Relaxed structures: SrPtAgGa2

In SrPtAgGa2, one Ag atom in 6 was replaced by Li, Cd or Au. All runs used one cell of 30 atoms, in which the atoms and the lattice relaxed.

SrPtAgGa2 (Cmme), relaxed in r2SCAN:
{"group": "Cmme", "cell": {"a": 6.299, "b": 6.317, "c": 10.439}, "sites": [["Ag", "4a", 0.25, 0, 0], ["Ga", "4b", 0.25, 0, 0.5], ["Ga", "4g", 0, 0.25, 0.8596], ["Pt", "4g", 0, 0.25, 0.6206], ["Sr", "4g", 0, 0.25, 0.2577]]}

SrPtAgGa2 (Cmme), relaxed in PBEsol:
{"group": "Cmme", "cell": {"a": 6.216, "b": 6.243, "c": 10.45}, "sites": [["Ag", "4a", 0.25, 0, 0], ["Ga", "4b", 0.25, 0, 0.5], ["Ga", "4g", 0, 0.25, 0.8607], ["Pt", "4g", 0, 0.25, 0.6224], ["Sr", "4g", 0, 0.25, 0.2577]]}

SrPtAgGa2 (Cmme), relaxed in r2SCAN+rVV10:
{"group": "Cmme", "cell": {"a": 6.254, "b": 6.272, "c": 10.429}, "sites": [["Ag", "4a", 0.25, 0, 0], ["Ga", "4b", 0.25, 0, 0.5], ["Ga", "4g", 0, 0.25, 0.8598], ["Pt", "4g", 0, 0.25, 0.6213], ["Sr", "4g", 0, 0.25, 0.2575]]}

Li substituting for Ag in SrPtAgGa2 (Cmme), 1 in 6, relaxed in r2SCAN:
{"group": "C222", "cell": {"a": 6.33, "b": 18.942, "c": 10.394}, "sites": [["Ag", "2b", 0, 0.5, 0], ["Ag", "4g", 0, 0.1655, 0], ["Ag", "4g", 0, 0.3301, 0], ["Ga", "2c", 0, 0.5, 0.5], ["Ga", "2d", 0, 0, 0.5], ["Ga", "4h", 0, 0.1651, 0.5], ["Ga", "4h", 0, 0.3353, 0.5], ["Ga", "4k", 0.25, 0.25, 0.8566], ["Ga", "8l", 0.246, 0.4157, 0.1384], ["Li", "2a", 0, 0, 0], ["Pt", "4k", 0.25, 0.25, 0.6165], ["Pt", "8l", 0.2498, 0.0826, 0.3775], ["Sr", "4k", 0.25, 0.25, 0.2606], ["Sr", "8l", 0.2495, 0.0834, 0.7434]]}

Li substituting for Ag in SrPtAgGa2 (Cmme), 1 in 6, relaxed in PBEsol:
{"group": "C222", "cell": {"a": 6.24, "b": 18.644, "c": 10.465}, "sites": [["Ag", "2b", 0, 0.5, 0], ["Ag", "4g", 0, 0.1656, 0], ["Ag", "4g", 0, 0.3307, 0], ["Ga", "2c", 0, 0.5, 0.5], ["Ga", "2d", 0, 0, 0.5], ["Ga", "4h", 0, 0.1655, 0.5], ["Ga", "4h", 0, 0.3348, 0.5], ["Ga", "4k", 0.25, 0.25, 0.8579], ["Ga", "8l", 0.2461, 0.4159, 0.1385], ["Li", "2a", 0, 0, 0], ["Pt", "4k", 0.25, 0.25, 0.6196], ["Pt", "8l", 0.2499, 0.0827, 0.3759], ["Sr", "4k", 0.25, 0.25, 0.2604], ["Sr", "8l", 0.2495, 0.0835, 0.7423]]}

Cd substituting for Ag in SrPtAgGa2 (Cmme), 1 in 6, relaxed in r2SCAN:
{"group": "C222", "cell": {"a": 6.301, "b": 18.861, "c": 10.552}, "sites": [["Ag", "2b", 0, 0.5, 0], ["Ag", "4g", 0, 0.1636, 0], ["Ag", "4g", 0, 0.337, 0], ["Cd", "2a", 0, 0, 0], ["Ga", "2c", 0, 0.5, 0.5], ["Ga", "2d", 0, 0, 0.5], ["Ga", "4h", 0, 0.1708, 0.5], ["Ga", "4h", 0, 0.329, 0.5], ["Ga", "4k", 0.25, 0.25, 0.8662], ["Ga", "8l", 0.2435, 0.4175, 0.1492], ["Pt", "4k", 0.25, 0.25, 0.6291], ["Pt", "8l", 0.2491, 0.4145, 0.3854], ["Sr", "4k", 0.25, 0.25, 0.2523], ["Sr", "8l", 0.2482, 0.0844, 0.7371]]}

Cd substituting for Ag in SrPtAgGa2 (Cmme), 1 in 6, relaxed in PBEsol:
{"group": "C222", "cell": {"a": 6.226, "b": 18.652, "c": 10.543}, "sites": [["Ag", "2b", 0, 0.5, 0], ["Ag", "4g", 0, 0.1638, 0], ["Ag", "4g", 0, 0.3363, 0], ["Cd", "2a", 0, 0, 0], ["Ga", "2c", 0, 0.5, 0.5], ["Ga", "2d", 0, 0, 0.5], ["Ga", "4h", 0, 0.1704, 0.5], ["Ga", "4h", 0, 0.3295, 0.5], ["Ga", "4k", 0.25, 0.25, 0.8667], ["Ga", "8l", 0.2426, 0.417, 0.1474], ["Pt", "4k", 0.25, 0.25, 0.6301], ["Pt", "8l", 0.2492, 0.4147, 0.383], ["Sr", "4k", 0.25, 0.25, 0.2532], ["Sr", "8l", 0.248, 0.0842, 0.7375]]}

Au substituting for Ag in SrPtAgGa2 (Cmme), 1 in 6, relaxed in r2SCAN:
{"group": "C222", "cell": {"a": 6.329, "b": 18.926, "c": 10.383}, "sites": [["Ag", "2b", 0, 0.5, 0], ["Ag", "4g", 0, 0.1696, 0], ["Ag", "4g", 0, 0.3338, 0], ["Au", "2a", 0, 0, 0], ["Ga", "2c", 0, 0.5, 0.5], ["Ga", "2d", 0, 0, 0.5], ["Ga", "4h", 0, 0.1657, 0.5], ["Ga", "4h", 0, 0.3342, 0.5], ["Ga", "4k", 0.25, 0.25, 0.8579], ["Ga", "8l", 0.2446, 0.0831, 0.1378], ["Pt", "4k", 0.25, 0.25, 0.6184], ["Pt", "8l", 0.2498, 0.0828, 0.3783], ["Sr", "4k", 0.25, 0.25, 0.2584], ["Sr", "8l", 0.2492, 0.4171, 0.7441]]}

Au substituting for Ag in SrPtAgGa2 (Cmme), 1 in 6, relaxed in PBEsol:
{"group": "C222", "cell": {"a": 6.247, "b": 18.666, "c": 10.421}, "sites": [["Ag", "2b", 0, 0.5, 0], ["Ag", "4g", 0, 0.169, 0], ["Ag", "4g", 0, 0.3337, 0], ["Au", "2a", 0, 0, 0], ["Ga", "2c", 0, 0.5, 0.5], ["Ga", "2d", 0, 0, 0.5], ["Ga", "4h", 0, 0.1659, 0.5], ["Ga", "4h", 0, 0.3341, 0.5], ["Ga", "4k", 0.25, 0.25, 0.8591], ["Ga", "8l", 0.246, 0.0833, 0.1375], ["Pt", "4k", 0.25, 0.25, 0.6208], ["Pt", "8l", 0.2499, 0.0829, 0.3766], ["Sr", "4k", 0.25, 0.25, 0.2584], ["Sr", "8l", 0.2494, 0.417, 0.7436]]}

Au substituting for Ag in SrPtAgGa2 (Cmme), 1 in 6, relaxed in r2SCAN+rVV10:
{"group": "C222", "cell": {"a": 6.282, "b": 18.793, "c": 10.378}, "sites": [["Ag", "2b", 0, 0.5, 0], ["Ag", "4g", 0, 0.1692, 0], ["Ag", "4g", 0, 0.334, 0], ["Au", "2a", 0, 0, 0], ["Ga", "2c", 0, 0.5, 0.5], ["Ga", "2d", 0, 0, 0.5], ["Ga", "4h", 0, 0.1659, 0.5], ["Ga", "4h", 0, 0.334, 0.5], ["Ga", "4k", 0.25, 0.25, 0.8586], ["Ga", "8l", 0.245, 0.0831, 0.138], ["Pt", "4k", 0.25, 0.25, 0.6196], ["Pt", "8l", 0.2498, 0.0829, 0.3778], ["Sr", "4k", 0.25, 0.25, 0.2579], ["Sr", "8l", 0.2492, 0.417, 0.744]]}
